Relaxed structures: ZrTiP2Cl2

In a sheet of ZrTiP2Cl2, one Ti atom in 6 was replaced by Ga or Bi. All runs used one cell of 36 atoms, in which the atoms and the in-plane lattice relaxed.

A sheet of ZrTiP2Cl2, relaxed in r2SCAN:
36
Lattice="0 -12.4732 0 10.8054 6.2366 0 0 0 16.0507" pbc="T T F"
Cl 0 -8.275 6.518
Cl 3.602 -8.275 6.518
Cl 7.204 -8.275 6.518
Cl 0 -2.038 6.518
Cl 3.602 -2.038 6.518
Cl 7.204 -2.038 6.518
Cl 1.801 -5.236 6.55
Cl 5.403 -5.236 6.55
Cl 9.005 -5.236 6.55
Cl 1.801 1.001 6.55
Cl 5.403 1.001 6.55
Cl 9.005 1.001 6.55
Ti 0 -12.467 8.235
Zr 1.801 -9.363 8.208
Ti 0 -6.23 8.235
Ti 3.602 -6.23 8.235
Ti 7.204 -6.23 8.235
Zr 1.801 -3.126 8.208
Zr 5.403 -3.126 8.208
Zr 9.005 -3.126 8.208
Ti 3.602 0.006 8.235
Ti 7.204 0.006 8.235
Zr 5.403 3.111 8.208
Zr 9.005 3.111 8.208
P 0 -10.496 9.533
P 1.801 -7.175 9.468
P 5.403 -7.175 9.468
P 9.005 -7.175 9.468
P 0 -4.259 9.533
P 3.602 -4.259 9.533
P 7.204 -4.259 9.533
P 1.801 -0.938 9.468
P 5.403 -0.938 9.468
P 9.005 -0.938 9.468
P 3.602 1.977 9.533
P 7.204 1.977 9.533

A sheet of ZrTiP2Cl2, relaxed in PBEsol:
36
Lattice="0 -12.2313 0 10.588 6.1156 0 0 0 16.0507" pbc="T T F"
Cl 0 -8.109 6.519
Cl 3.529 -8.109 6.519
Cl 7.059 -8.109 6.519
Cl 0 -1.993 6.519
Cl 3.529 -1.993 6.519
Cl 7.059 -1.993 6.519
Cl 1.765 -5.134 6.55
Cl 5.294 -5.134 6.55
Cl 8.823 -5.134 6.55
Cl 1.765 0.981 6.55
Cl 5.294 0.981 6.55
Cl 8.823 0.981 6.55
Zr 1.765 -9.176 8.2
Ti 0 -6.118 8.205
Ti 3.529 -6.118 8.205
Ti 7.059 -6.118 8.205
Zr 1.765 -3.06 8.2
Zr 5.294 -3.06 8.2
Zr 8.823 -3.06 8.2
Ti 0 -0.002 8.205
Ti 3.529 -0.002 8.205
Ti 7.059 -0.002 8.205
Zr 5.294 3.056 8.2
Zr 8.823 3.056 8.2
P 1.765 -7.024 9.485
P 5.294 -7.024 9.485
P 8.823 -7.024 9.485
P 1.765 -0.908 9.485
P 5.294 -0.908 9.485
P 8.823 -0.908 9.485
P 0 -10.306 9.552
P 0 -4.19 9.552
P 3.529 -4.19 9.552
P 7.059 -4.19 9.552
P 3.529 1.925 9.552
P 7.059 1.925 9.552

Ga substituting for Ti in a sheet of ZrTiP2Cl2, 1 in 6, spin-polarized, relaxed in r2SCAN:
36
Lattice="0 -12.5924 0 10.8504 6.2962 0 0 0 16.0507" pbc="T T F"
Cl 0 -2.376 6.343
Cl 7.229 -8.37 6.459
Cl 3.648 -8.336 6.527
Cl 1.826 -5.408 6.483
Cl 5.384 -5.258 6.515
Cl 3.622 -2.074 6.459
Cl 7.202 -2.04 6.527
Cl 9.025 0.888 6.483
Cl 5.466 1.039 6.515
Cl 0 -8.441 6.551
Cl 8.822 -5.168 6.562
Cl 2.029 1.128 6.562
Zr 1.766 -3.238 8.052
Zr 9.084 3.058 8.052
Zr 1.832 -9.49 8.235
Zr 5.486 -9.406 8.164
Ti 0 -6.352 8.183
Ti 3.611 -6.301 8.186
Ti 7.185 -6.161 8.172
Zr 9.018 -3.194 8.235
Zr 5.364 -3.109 8.164
Ti 7.239 -0.005 8.186
Ti 3.665 0.135 8.172
P 8.907 -7.358 9.413
P 1.819 -7.239 9.426
P 5.44 -7.218 9.427
P 0 -4.338 9.439
P 1.944 -1.062 9.413
P 5.41 -0.922 9.427
P 9.031 -0.943 9.426
Ga 0 -12.465 9.518
P 3.572 -4.298 9.45
P 7.153 -4.273 9.541
P 3.697 2.023 9.541
P 7.279 1.998 9.45
P 0 -10.237 9.811

Ga substituting for Ti in a sheet of ZrTiP2Cl2, 1 in 6, spin-polarized, relaxed in PBEsol:
36
Lattice="0 -12.336 0 10.598 6.168 0 0 0 16.0507" pbc="T T F"
Cl 0 -2.282 6.401
Cl 0 -8.254 6.509
Cl 3.562 -8.173 6.498
Cl 7.074 -8.173 6.474
Cl 1.783 -5.272 6.483
Cl 5.255 -5.15 6.502
Cl 8.661 -5.086 6.546
Cl 3.524 -2.005 6.474
Cl 7.036 -2.005 6.498
Cl 8.815 0.896 6.483
Cl 5.343 1.018 6.502
Cl 1.937 1.082 6.546
Ti 0 -6.217 8.124
Ti 3.531 -6.181 8.139
Ti 7.052 -6.09 8.14
Zr 1.73 -3.143 8.096
Zr 5.247 -3.053 8.148
Ti 7.067 -0.013 8.139
Ti 3.546 0.078 8.14
Zr 8.867 3.025 8.096
Zr 5.351 3.115 8.148
Zr 1.798 -9.287 8.182
Zr 8.8 -3.119 8.182
P 1.771 -7.084 9.421
P 5.317 -7.068 9.441
P 5.281 -0.9 9.441
P 8.827 -0.916 9.421
Ga 0 -12.185 9.522
P 8.653 -7.223 9.519
P 0 -4.28 9.476
P 3.511 -4.245 9.478
P 7.002 -4.211 9.535
P 1.945 -1.055 9.519
P 7.087 1.923 9.478
P 3.596 1.957 9.535
P 0 -9.951 9.835

Bi substituting for Ti in a sheet of ZrTiP2Cl2, 1 in 6, spin-polarized, relaxed in r2SCAN:
36
Lattice="0 -12.6344 0 10.9667 6.3172 0 0 0 16.0507" pbc="T T F"
Cl 0 -2.365 6.421
Cl 0 -8.428 6.546
Cl 7.308 -8.4 6.481
Cl 3.703 -8.345 6.512
Cl 1.841 -5.397 6.511
Cl 5.413 -5.284 6.536
Cl 3.659 -2.083 6.481
Cl 7.264 -2.028 6.512
Cl 9.126 0.921 6.511
Cl 5.554 1.033 6.536
Cl 8.85 -5.181 6.556
Cl 2.117 1.136 6.556
Zr 1.815 -3.247 8.119
Zr 9.152 3.07 8.119
Zr 1.901 -9.462 8.212
Ti 0 -6.351 8.198
Ti 3.654 -6.311 8.197
Ti 7.226 -6.221 8.225
Zr 5.429 -3.13 8.165
Zr 9.066 -3.145 8.212
Ti 7.312 0.007 8.197
Ti 3.741 0.096 8.225
Zr 5.538 3.187 8.165
Bi 0 -12.626 8.821
P 5.456 -7.26 9.439
P 1.836 -7.249 9.429
P 5.511 -0.943 9.439
P 9.131 -0.932 9.429
P 0 -4.344 9.466
P 3.64 -4.32 9.472
P 7.229 -4.263 9.528
P 7.327 1.997 9.472
P 3.737 2.054 9.528
P 8.799 -7.469 9.567
P 2.168 -1.152 9.567
P 0 -10.225 9.718

Bi substituting for Ti in a sheet of ZrTiP2Cl2, 1 in 6, spin-polarized, relaxed in PBEsol:
36
Lattice="0 -12.3815 0 10.7508 6.1908 0 0 0 16.0507" pbc="T T F"
Cl 0 -2.271 6.437
Cl 3.627 -8.182 6.499
Cl 7.173 -8.199 6.48
Cl 1.8 -5.292 6.495
Cl 5.305 -5.175 6.52
Cl 3.578 -2.008 6.48
Cl 7.124 -1.991 6.499
Cl 8.951 0.899 6.495
Cl 5.446 1.016 6.52
Cl 0 -8.27 6.551
Cl 8.723 -5.099 6.581
Cl 2.028 1.092 6.581
Zr 5.432 -9.251 8.14
Zr 1.777 -3.178 8.108
Zr 5.319 -3.061 8.14
Zr 8.974 3.013 8.108
Zr 1.872 -9.273 8.214
Ti 0 -6.235 8.151
Ti 3.578 -6.194 8.153
Ti 7.079 -6.113 8.195
Zr 8.879 -3.082 8.214
Ti 7.173 -0.003 8.153
Ti 3.672 0.078 8.195
Bi 0 -12.374 8.902
P 1.795 -7.086 9.44
P 8.956 -0.895 9.44
P 5.337 -7.109 9.454
P 0 -4.272 9.477
P 3.571 -4.248 9.48
P 7.067 -4.19 9.538
P 5.414 -0.919 9.454
P 7.179 1.942 9.48
P 3.684 2.001 9.538
P 8.567 -7.348 9.598
P 2.184 -1.157 9.598
P 0 -9.955 9.762
